Crystal record: NbAu3 (P4/mmm)

The starting structure is a calculated one from the Alexandria database (agm003297146).

The geometry is from r2SCAN (our DFT code, 500 eV cutoff) under symmetry constraints. Values from the hybrid HSE06 (our DFT code) follow a separate relaxation.

Computing times, on virtual CPUs of a shared AMD EPYC server
Method | k-points | One run
r2SCAN (our DFT code) | 12×12×4 | 26 s on 1 CPU
mBEEF (VASP) | 12×12×4 | not given
r2SCAN+rVV10 (VASP) | 12×12×4 | not given
HSE06 (our DFT code) | 10×10×3 | 45 s on 2 CPUs
HISS (our DFT code) | 10×10×3 | 52 s on 2 CPUs
PBEsol+DMFT (w2dynamics) | 18×18×6 | not given
One run is the wall time to compute the 4-atom cell from scratch, at fixed geometry with those k-points, plus any analysis of its bands, orbitals and charges, which differs between methods. DMFT's k-points and times are for primitive cells, which can have fewer atoms, and one run covers its bands and all the iterations of its loop.

The plasma energy is the unscreened one, from the bands' slopes on the Fermi surface, which was sampled on a fine grid of its own, and not on the k-mesh. It is not the plasmon's energy, which is shifted by transitions between bands. Among metals that have been measured, Drude fits to optical data mostly come within 10% of such values for simple and noble metals. They are up to about 40% lower for transition metals and their compounds, and lower still for strongly correlated ones. The mean over directions is a root mean square, and can be far from the value in any one direction: here the values in the basal plane and along c differ by a factor of up to 1.6. Spin-orbit coupling can matter with Au: in tests on metals with 5d elements, it lowered the plasma energy by 5% typically and 17% at most. The resistivity is only the part that phonons cause in a perfect, ordered crystal, by the Boltzmann equation with harmonic phonons and no thermal expansion. In tests, half of 74 compounds measured 1.1 to 2 times r2SCAN's value, or 1.2 to 2.1 times PBEsol's, in part from their defects. A quarter measured more, carbides often several times as much, and a few about a third less than was computed. Spin-orbit coupling is left out, and can matter with Au: in tests with Ta, W, Re, Ir and Pt, leaving it out put the resistivity 4 to 36% low. The mean over directions is the inverse of the mean conductivity, and is near a polycrystal's value. HSE06 tends to make a metal's bands too wide and its moments too large, so a GGA is often nearer to measurement.

Property | Method and value
Formation energy (eV/atom) | r2SCAN gives −0.129, HSE06 gives −0.088
Volume per atom (Å³) | r2SCAN gives 17.47, HSE06 gives 17.41
Resistivity from phonons at 300 K (mean over directions), in μΩ cm | r2SCAN gives 13.7
Drude plasma energy (mean over directions), in eV | r2SCAN gives 6.27

It has no band gap in r2SCAN. It has none in HSE06 or HISS either. Dynamical mean-field theory (PBEsol+DMFT in w2dynamics; U = 3 eV and J = 0.48 eV on Nb d) describes the paramagnet at 600 K. Such results depend on U and J. The paramagnet is a Fermi liquid. It has a mass enhancement of 1.1 and no large unscreened d moment.

At 0 K, r2SCAN finds no imaginary vibration in a supercell of 128 atoms.

{"space_group": "P4/mmm (No. 123)", "abc_angstrom": [2.913, 2.913, 8.234], "angles": [90, 90, 90], "sites": [["Nb", "1a", 0, 0, 0], ["Au", "1b", 0, 0, 0.5], ["Au", "2h", 0.5, 0.5, 0.2441]]}